Computed properties of K6RhCrF12 (R-3m)

The starting structure is that of K3RhF6 (Fm-3m), with half of the Rh replaced by Cr in one ordered arrangement.

Structure relaxed by PBE in the program VASP. Also run on that structure: rSCAN (GPAW) and LDA (GPAW).

Computing times, on virtual CPUs of a shared server
Method | k-points | One run
PBE (VASP) | 4×4×4 | not given
LDA (GPAW) | 4×4×4 | 5.8 min on 8 CPUs
rSCAN (GPAW) | 4×4×4 | 49 min on 8 CPUs
One run is the wall time to compute the 20-atom cell from scratch, at fixed geometry with those k-points, plus any analysis of its bands, orbitals and charges, which differs between methods.

A machine-learned potential finds that this structure, once disturbed, distorts and gains at least 30 meV per atom. The spins were started parallel, and another order may lie lower.

The crystal is trigonal (R-3m). Its primitive cell in POSCAR format:
K6RhCrF12
1.0
-6.2977 0 0
3.1489 -5.454 0
3.1489 1.818 10.3294
F K Cr Rh
12 6 1 1
Direct
0.2164 0.3251 0.1077
0.2164 0.8913 0.1077
0.776 0.1637 0.3883
0.7826 0.8913 0.1077
0.2246 0.6123 0.3883
0.776 0.6123 0.3883
0.224 0.8363 0.6117
0.224 0.3877 0.6117
0.7836 0.6749 0.8923
0.7754 0.3877 0.6117
0.2174 0.1087 0.8923
0.7836 0.1087 0.8923
0.7506 0.3753 0.1258
0.2524 0.1262 0.3787
0.4964 0.7482 0.2446
0.7476 0.8738 0.6213
0.2494 0.6247 0.8742
0.5036 0.2518 0.7554
0 0 0
0 0.5 0.5

Band gap (eV): PBE gives 1.85, rSCAN gives 2.69, LDA gives 1.48
Formation energy (eV/atom): PBE gives −2.581
Spin moment per atom (μB): PBE gives 0.15, rSCAN gives 0.15, LDA gives 0.15
Volume per atom (Å³): PBE gives 17.74

In PBE the valence edge is mainly Cr d; the conduction edge is mainly Rh d and F p. The machine-learned potential SevenNet-l3i5 has no result, as it relaxes the crystal to another structure.